Relaxed structures: YSc6InN8

In YSc6InN8, every Y atom was replaced by Al, Ga or Bi. Each began in the structure of YSc6InN8, and the atoms and the lattice relaxed within its symmetry.

YSc6InN8 (C2/m), relaxed in LDA (CP2K):
{"group": "C2/m", "cell": {"a": 10.098, "b": 4.524, "c": 8.991, "beta": 116.46}, "sites": [["In", "2c", 0, 0, 0.5], ["N", "2b", 0, 0.5, 0], ["N", "2d", 0, 0.5, 0.5], ["N", "4i", 0.0017, 0, 0.7495], ["N", "4i", 0.2388, 0.5, 0.3714], ["N", "4i", 0.2418, 0.5, 0.8686], ["Sc", "4i", 0.0006, 0.5, 0.7474], ["Sc", "4i", 0.2484, 0.5, 0.622], ["Sc", "4i", 0.2492, 0, 0.8719], ["Y", "2a", 0, 0, 0]]}

AlSc6InN8 (C2/m), relaxed in LDA (CP2K):
{"group": "C2/m", "cell": {"a": 9.864, "b": 4.425, "c": 8.823, "beta": 116.54}, "sites": [["Al", "2a", 0, 0, 0], ["In", "2c", 0, 0, 0.5], ["N", "2b", 0, 0.5, 0], ["N", "2d", 0, 0.5, 0.5], ["N", "4i", 0.002, 0, 0.7707], ["N", "4i", 0.2414, 0.5, 0.3713], ["N", "4i", 0.2461, 0, 0.1236], ["Sc", "4i", 0.0024, 0.5, 0.7563], ["Sc", "4i", 0.2474, 0, 0.3715], ["Sc", "4i", 0.248, 0.5, 0.1221]]}

GaSc6InN8 (C2/m), relaxed in LDA (CP2K):
{"group": "C2/m", "cell": {"a": 9.935, "b": 4.439, "c": 8.843, "beta": 116.43}, "sites": [["Ga", "2a", 0, 0, 0], ["In", "2c", 0, 0, 0.5], ["N", "2b", 0, 0.5, 0], ["N", "2d", 0, 0.5, 0.5], ["N", "4i", 0.0007, 0, 0.7643], ["N", "4i", 0.2416, 0.5, 0.3709], ["N", "4i", 0.2463, 0.5, 0.873], ["Sc", "4i", 0.001, 0.5, 0.7548], ["Sc", "4i", 0.2484, 0.5, 0.1223], ["Sc", "4i", 0.2485, 0, 0.3722]]}

BiSc6InN8 (C2/m), relaxed in LDA (CP2K):
{"group": "C2/m", "cell": {"a": 10.176, "b": 4.537, "c": 9.075, "beta": 116.43}, "sites": [["Bi", "2a", 0, 0, 0], ["In", "2c", 0, 0, 0.5], ["N", "2b", 0, 0.5, 0], ["N", "2d", 0, 0.5, 0.5], ["N", "4i", 0.0008, 0, 0.2588], ["N", "4i", 0.2331, 0.5, 0.8659], ["N", "4i", 0.2383, 0.5, 0.3693], ["Sc", "4i", 0.0015, 0.5, 0.2565], ["Sc", "4i", 0.2471, 0, 0.8704], ["Sc", "4i", 0.2482, 0.5, 0.6217]]}
